Relaxed structures: Ca2ZnSn

In Ca2ZnSn, every Zn atom was replaced by Ga or In. Each began in the structure of Ca2ZnSn, and the atoms and the lattice relaxed within its symmetry.

Ca2ZnSn (P4/mmm), relaxed in PBEsol (our DFT code):
{"group": "P4/mmm", "cell": {"a": 5.168, "c": 3.826}, "sites": [["Ca", "2e", 0, 0.5, 0.5], ["Sn", "1c", 0.5, 0.5, 0], ["Zn", "1a", 0, 0, 0]]}

Ca2ZnSn (P4/mmm), relaxed in OFR2 (VASP):
{"group": "P4/mmm", "cell": {"a": 5.174, "c": 3.824}, "sites": [["Ca", "2e", 0, 0.5, 0.5], ["Sn", "1c", 0.5, 0.5, 0], ["Zn", "1a", 0, 0, 0]]}

Ca2ZnSn (P4/mmm), relaxed in HSE06 (our DFT code):
{"group": "P4/mmm", "cell": {"a": 5.326, "c": 3.816}, "sites": [["Ca", "2e", 0, 0.5, 0.5], ["Sn", "1c", 0.5, 0.5, 0], ["Zn", "1a", 0, 0, 0]]}

Ca2ZnSn (P4/mmm), relaxed in HSE12s (our DFT code):
{"group": "P4/mmm", "cell": {"a": 5.343, "c": 3.823}, "sites": [["Ca", "2e", 0, 0.5, 0.5], ["Sn", "1c", 0.5, 0.5, 0], ["Zn", "1a", 0, 0, 0]]}

Ca2ZnSn (P4/mmm), relaxed in LDA (SIESTA):
{"group": "P4/mmm", "cell": {"a": 5.067, "c": 3.783}, "sites": [["Ca", "2e", 0, 0.5, 0.5], ["Sn", "1c", 0.5, 0.5, 0], ["Zn", "1a", 0, 0, 0]]}

Ca2GaSn (P4/mmm), unstable to distortion according to a learned potential, relaxed in PBEsol (our DFT code):
{"group": "P4/mmm", "cell": {"a": 5.213, "c": 3.778}, "sites": [["Ca", "2e", 0, 0.5, 0.5], ["Ga", "1a", 0, 0, 0], ["Sn", "1c", 0.5, 0.5, 0]]}

Ca2GaSn (P4/mmm), unstable to distortion according to a learned potential, relaxed in OFR2 (VASP):
{"group": "P4/mmm", "cell": {"a": 5.212, "c": 3.778}, "sites": [["Ca", "2e", 0, 0.5, 0.5], ["Ga", "1a", 0, 0, 0], ["Sn", "1c", 0.5, 0.5, 0]]}

Ca2GaSn (P4/mmm), unstable to distortion according to a learned potential, relaxed in HSE06 (our DFT code):
{"group": "P4/mmm", "cell": {"a": 5.383, "c": 3.727}, "sites": [["Ca", "2e", 0, 0.5, 0.5], ["Ga", "1a", 0, 0, 0], ["Sn", "1c", 0.5, 0.5, 0]]}

Ca2GaSn (P4/mmm), unstable to distortion according to a learned potential, relaxed in HSE12s (our DFT code):
{"group": "P4/mmm", "cell": {"a": 5.396, "c": 3.735}, "sites": [["Ca", "2e", 0, 0.5, 0.5], ["Ga", "1a", 0, 0, 0], ["Sn", "1c", 0.5, 0.5, 0]]}

Ca2GaSn (P4/mmm), unstable to distortion according to a learned potential, relaxed in LDA (SIESTA):
{"group": "P4/mmm", "cell": {"a": 5.147, "c": 3.725}, "sites": [["Ca", "2e", 0, 0.5, 0.5], ["Ga", "1a", 0, 0, 0], ["Sn", "1c", 0.5, 0.5, 0]]}

Ca2InSn (P4/mmm), unstable to distortion according to a learned potential, relaxed in PBEsol (our DFT code):
{"group": "P4/mmm", "cell": {"a": 4.895, "c": 4.486}, "sites": [["Ca", "2e", 0, 0.5, 0.5], ["In", "1a", 0, 0, 0], ["Sn", "1c", 0.5, 0.5, 0]]}

Ca2InSn (P4/mmm), unstable to distortion according to a learned potential, relaxed in OFR2 (VASP):
{"group": "P4/mmm", "cell": {"a": 4.9, "c": 4.494}, "sites": [["Ca", "2e", 0, 0.5, 0.5], ["In", "1a", 0, 0, 0], ["Sn", "1c", 0.5, 0.5, 0]]}

Ca2InSn (P4/mmm), unstable to distortion according to a learned potential, relaxed in HSE06 (our DFT code):
{"group": "P4/mmm", "cell": {"a": 4.914, "c": 4.627}, "sites": [["Ca", "2e", 0, 0.5, 0.5], ["In", "1a", 0, 0, 0], ["Sn", "1c", 0.5, 0.5, 0]]}

Ca2InSn (P4/mmm), unstable to distortion according to a learned potential, relaxed in HSE12s (our DFT code):
{"group": "P4/mmm", "cell": {"a": 4.931, "c": 4.629}, "sites": [["Ca", "2e", 0, 0.5, 0.5], ["In", "1a", 0, 0, 0], ["Sn", "1c", 0.5, 0.5, 0]]}

Ca2InSn (P4/mmm), unstable to distortion according to a learned potential, relaxed in LDA (SIESTA):
{"group": "P4/mmm", "cell": {"a": 4.821, "c": 4.427}, "sites": [["Ca", "2e", 0, 0.5, 0.5], ["In", "1a", 0, 0, 0], ["Sn", "1c", 0.5, 0.5, 0]]}
